Relaxed structures: HfTi3O8

In HfTi3O8, one Ti atom in 6 (site 1 of 2) was replaced by V or Nb. All runs used one cell of 24 atoms, in which the atoms and the lattice relaxed.

V substituting for Ti (site 1 of 2) in HfTi3O8 (Cmmm), 1 in 6, spin-polarized, relaxed in PBE (GPAW):
{"group": "Immm", "cell": {"a": 6.628, "b": 6.664, "c": 12.133}, "sites": [["Hf", "4j", 0, 0.5, 0.2485], ["O", "4g", 0, 0.1965, 0], ["O", "4h", 0, 0.1942, 0.5], ["O", "8l", 0, 0.187, 0.2496], ["O", "8m", 0.1993, 0.5, 0.3813], ["O", "8m", 0.1994, 0.5, 0.1155], ["Ti", "2b", 0, 0.5, 0.5], ["Ti", "4i", 0, 0, 0.1226], ["Ti", "4i", 0, 0, 0.3785], ["V", "2d", 0, 0.5, 0]]}

Nb substituting for Ti (site 1 of 2) in HfTi3O8 (Cmmm), 1 in 6, spin-polarized, relaxed in PBE (GPAW):
{"group": "Immm", "cell": {"a": 6.685, "b": 6.688, "c": 12.259}, "sites": [["Hf", "4j", 0, 0.5, 0.2544], ["Nb", "2d", 0, 0.5, 0], ["O", "4g", 0, 0.1961, 0], ["O", "4h", 0, 0.1926, 0.5], ["O", "8l", 0, 0.1874, 0.2492], ["O", "8m", 0.1988, 0.5, 0.1202], ["O", "8m", 0.1999, 0.5, 0.3823], ["Ti", "2b", 0, 0.5, 0.5], ["Ti", "4i", 0, 0, 0.1254], ["Ti", "4i", 0, 0, 0.3784]]}
